Relaxed structures: LiMoO2

In LiMoO2, every Mo atom was replaced by Ti or W. Each began in the structure of LiMoO2, and the atoms and the lattice relaxed within its symmetry.

LiTiO2 (R-3m), held on the lattice of LiMoO2, relaxed in PBEsol (Quantum ESPRESSO):
{"group": "R-3m", "cell": {"a": 2.757, "c": 16.015}, "sites": [["Li", "3b", 0, 0, 0.5], ["O", "6c", 0, 0, 0.2554], ["Ti", "3a", 0, 0, 0]]}
